Relaxed structures: Ba2CuZn

In Ba2CuZn, one Cu atom in 8 was replaced by Fe or Cd. All runs used one cell of 32 atoms, in which the atoms and the lattice relaxed.

Ba2CuZn (P63/mmc), relaxed in r2SCAN:
{"group": "P6_3/mmc", "cell": {"a": 4.508, "c": 17.158}, "sites": [["Ba", "4f", "1/3", "2/3", 0.1244], ["Cu", "2b", 0, 0, 0.25], ["Zn", "2d", "1/3", "2/3", 0.75]]}

Ba2CuZn (P63/mmc), relaxed in PBEsol:
{"group": "P6_3/mmc", "cell": {"a": 4.436, "c": 16.55}, "sites": [["Ba", "4f", "1/3", "2/3", 0.6229], ["Cu", "2b", 0, 0, 0.25], ["Zn", "2c", "1/3", "2/3", 0.25]]}

Ba2CuZn (P63/mmc), relaxed in r2SCAN+rVV10:
{"group": "P6_3/mmc", "cell": {"a": 4.472, "c": 16.935}, "sites": [["Ba", "4f", "1/3", "2/3", 0.123], ["Cu", "2b", 0, 0, 0.25], ["Zn", "2d", "1/3", "2/3", 0.75]]}

Ba2CuZn (P63/mmc), relaxed in HSE06:
{"group": "P6_3/mmc", "cell": {"a": 4.593, "c": 17.143}, "sites": [["Ba", "4f", "1/3", "2/3", 0.1235], ["Cu", "2b", 0, 0, 0.25], ["Zn", "2d", "1/3", "2/3", 0.75]]}

Fe substituting for Cu in Ba2CuZn (P63/mmc), 1 in 8, spin-polarized, relaxed in r2SCAN:
{"group": "P-6m2", "cell": {"a": 9.035, "c": 17.144}, "sites": [["Ba", "2h", "1/3", "2/3", 0.1244], ["Ba", "2i", "2/3", "1/3", 0.3744], ["Ba", "6n", 0.1669, 0.3339, 0.3745], ["Ba", "6n", 0.3342, 0.1671, 0.1256], ["Cu", "1b", 0, 0, 0.5], ["Cu", "3j", 0.0017, 0.5009, 0], ["Cu", "3k", 0.0002, 0.5001, 0.5], ["Fe", "1a", 0, 0, 0], ["Zn", "1d", "1/3", "2/3", 0.5], ["Zn", "1e", "2/3", "1/3", 0], ["Zn", "3j", 0.1656, 0.3312, 0], ["Zn", "3k", 0.3333, 0.1667, 0.5]]}

Fe substituting for Cu in Ba2CuZn (P63/mmc), 1 in 8, spin-polarized, relaxed in PBEsol:
{"group": "P-6m2", "cell": {"a": 8.852, "c": 16.571}, "sites": [["Ba", "2h", "1/3", "2/3", 0.1256], ["Ba", "2i", "2/3", "1/3", 0.3725], ["Ba", "6n", 0.1667, 0.3335, 0.3725], ["Ba", "6n", 0.3296, 0.1648, 0.1269], ["Cu", "1b", 0, 0, 0.5], ["Cu", "3j", 0.0014, 0.5007, 0], ["Cu", "3k", 0.5001, 0.0002, 0.5], ["Fe", "1a", 0, 0, 0], ["Zn", "1d", "1/3", "2/3", 0.5], ["Zn", "1e", "2/3", "1/3", 0], ["Zn", "3j", 0.1642, 0.3284, 0], ["Zn", "3k", 0.3332, 0.1666, 0.5]]}

Fe substituting for Cu in Ba2CuZn (P63/mmc), 1 in 8, spin-polarized, relaxed in r2SCAN+rVV10:
{"group": "P-6m2", "cell": {"a": 8.967, "c": 16.83}, "sites": [["Ba", "2h", "1/3", "2/3", 0.1269], ["Ba", "2i", "2/3", "1/3", 0.3724], ["Ba", "6n", 0.167, 0.334, 0.3723], ["Ba", "6n", 0.3344, 0.1672, 0.1277], ["Cu", "1b", 0, 0, 0.5], ["Cu", "3j", 0.0016, 0.5008, 0], ["Cu", "3k", 0.0003, 0.5001, 0.5], ["Fe", "1a", 0, 0, 0], ["Zn", "1d", "1/3", "2/3", 0.5], ["Zn", "1e", "2/3", "1/3", 0], ["Zn", "3j", 0.1658, 0.3316, 0], ["Zn", "3k", 0.3332, 0.1666, 0.5]]}

Fe substituting for Cu in Ba2CuZn (P63/mmc), 1 in 8, spin-polarized, relaxed in HSE06:
{"group": "P-6m2", "cell": {"a": 9.213, "c": 17.158}, "sites": [["Ba", "2h", "1/3", "2/3", 0.1261], ["Ba", "2i", "2/3", "1/3", 0.374], ["Ba", "6n", 0.1668, 0.3336, 0.374], ["Ba", "6n", 0.3358, 0.1679, 0.1268], ["Cu", "1b", 0, 0, 0.5], ["Cu", "3j", 0.0023, 0.5011, 0], ["Cu", "3k", 0.5001, 0.0001, 0.5], ["Fe", "1a", 0, 0, 0], ["Zn", "1d", "1/3", "2/3", 0.5], ["Zn", "1e", "2/3", "1/3", 0], ["Zn", "3j", 0.1667, 0.3333, 0], ["Zn", "3k", 0.333, 0.1665, 0.5]]}

Cd substituting for Cu in Ba2CuZn (P63/mmc), 1 in 8, relaxed in r2SCAN:
{"group": "P-6m2", "cell": {"a": 9.101, "c": 17.181}, "sites": [["Ba", "2h", "1/3", "2/3", 0.1274], ["Ba", "2i", "2/3", "1/3", 0.3761], ["Ba", "6n", 0.1668, 0.3336, 0.3761], ["Ba", "6n", 0.3416, 0.1708, 0.1273], ["Cd", "1a", 0, 0, 0], ["Cu", "1b", 0, 0, 0.5], ["Cu", "3j", 0.5002, 0.0004, 0], ["Cu", "3k", 0.0001, 0.5, 0.5], ["Zn", "1d", "1/3", "2/3", 0.5], ["Zn", "1e", "2/3", "1/3", 0], ["Zn", "3j", 0.1744, 0.3488, 0], ["Zn", "3k", 0.3331, 0.1665, 0.5]]}

Cd substituting for Cu in Ba2CuZn (P63/mmc), 1 in 8, relaxed in PBEsol:
{"group": "P-6m2", "cell": {"a": 8.963, "c": 16.564}, "sites": [["Ba", "2h", "1/3", "2/3", 0.1285], ["Ba", "2i", "2/3", "1/3", 0.3749], ["Ba", "6n", 0.1668, 0.3336, 0.3747], ["Ba", "6n", 0.3425, 0.1713, 0.1283], ["Cd", "1a", 0, 0, 0], ["Cu", "1b", 0, 0, 0.5], ["Cu", "3j", 0.5006, 0.0012, 0], ["Cu", "3k", 0.0001, 0.5, 0.5], ["Zn", "1d", "1/3", "2/3", 0.5], ["Zn", "1e", "2/3", "1/3", 0], ["Zn", "3j", 0.1742, 0.3483, 0], ["Zn", "3k", 0.3331, 0.1665, 0.5]]}

Cd substituting for Cu in Ba2CuZn (P63/mmc), 1 in 8, relaxed in r2SCAN+rVV10:
{"group": "P-6m2", "cell": {"a": 9.024, "c": 16.963}, "sites": [["Ba", "2h", "1/3", "2/3", 0.1294], ["Ba", "2i", "2/3", "1/3", 0.3748], ["Ba", "6n", 0.1668, 0.3336, 0.3746], ["Ba", "6n", 0.3415, 0.1707, 0.1288], ["Cd", "1a", 0, 0, 0], ["Cu", "1b", 0, 0, 0.5], ["Cu", "3j", 0.5004, 0.0008, 0], ["Cu", "3k", 0.0001, 0.5001, 0.5], ["Zn", "1d", "1/3", "2/3", 0.5], ["Zn", "1e", "2/3", "1/3", 0], ["Zn", "3j", 0.1747, 0.3494, 0], ["Zn", "3k", 0.333, 0.1665, 0.5]]}

Cd substituting for Cu in Ba2CuZn (P63/mmc), 1 in 8, relaxed in HSE06:
{"group": "P-6m2", "cell": {"a": 9.268, "c": 17.196}, "sites": [["Ba", "2h", "1/3", "2/3", 0.1274], ["Ba", "2i", "2/3", "1/3", 0.375], ["Ba", "6n", 0.1668, 0.3337, 0.3751], ["Ba", "6n", 0.3411, 0.1705, 0.1283], ["Cd", "1a", 0, 0, 0], ["Cu", "1b", 0, 0, 0.5], ["Cu", "3j", 0, 0.5, 0], ["Cu", "3k", 0.5, 0, 0.5], ["Zn", "1d", "1/3", "2/3", 0.5], ["Zn", "1e", "2/3", "1/3", 0], ["Zn", "3j", 0.173, 0.346, 0], ["Zn", "3k", 0.3332, 0.1666, 0.5]]}
